Relaxed structures: Ge5SiN8

Biaxial strain was applied to Ge5SiN8 in the (0001) plane. Positive strain is tensile. Indices refer to the conventional cell of the ordered crystal (R-3m). On the cubic axes of the simpler crystal in which Si and Ge aren't told apart, (0001) is of the type {111}. The atoms and the rest of the lattice relaxed, so that the only stress is the imposed one.

Ge5SiN8 (R-3m), +1% biaxial strain in the (0001) plane, relaxed in PBEsol (VASP):
{"group": "R-3m", "cell": {"a": 5.822, "c": 14.057}, "sites": [["Ge", "6c", 0, 0, 0.1258], ["Ge", "9e", 0, 0.5, 0], ["N", "6c", 0, 0, 0.259], ["N", "18h", 0.0282, 0.5141, 0.2494], ["Si", "3b", 0, 0, 0.5]]}

Ge5SiN8 (R-3m), +2% biaxial strain in the (0001) plane, relaxed in PBEsol (VASP):
{"group": "R-3m", "cell": {"a": 5.88, "c": 14.018}, "sites": [["Ge", "6c", 0, 0, 0.1254], ["Ge", "9e", 0, 0.5, 0], ["N", "6c", 0, 0, 0.259], ["N", "18h", 0.0288, 0.5144, 0.2496], ["Si", "3b", 0, 0, 0.5]]}

Ge5SiN8 (R-3m), +3% biaxial strain in the (0001) plane, relaxed in PBEsol (VASP):
{"group": "R-3m", "cell": {"a": 5.937, "c": 13.981}, "sites": [["Ge", "6c", 0, 0, 0.1251], ["Ge", "9e", 0, 0.5, 0], ["N", "6c", 0, 0, 0.2589], ["N", "18h", 0.0294, 0.5147, 0.2499], ["Si", "3b", 0, 0, 0.5]]}

Ge5SiN8 (R-3m), +3% biaxial strain in the (0001) plane, other dimensions held, relaxed in PBEsol (VASP):
{"group": "R-3m", "cell": {"a": 5.937, "c": 14.097}, "sites": [["Ge", "6c", 0, 0, 0.1255], ["Ge", "9e", 0, 0.5, 0], ["N", "6c", 0, 0, 0.2591], ["N", "18h", 0.0296, 0.5148, 0.2498], ["Si", "3b", 0, 0, 0.5]]}
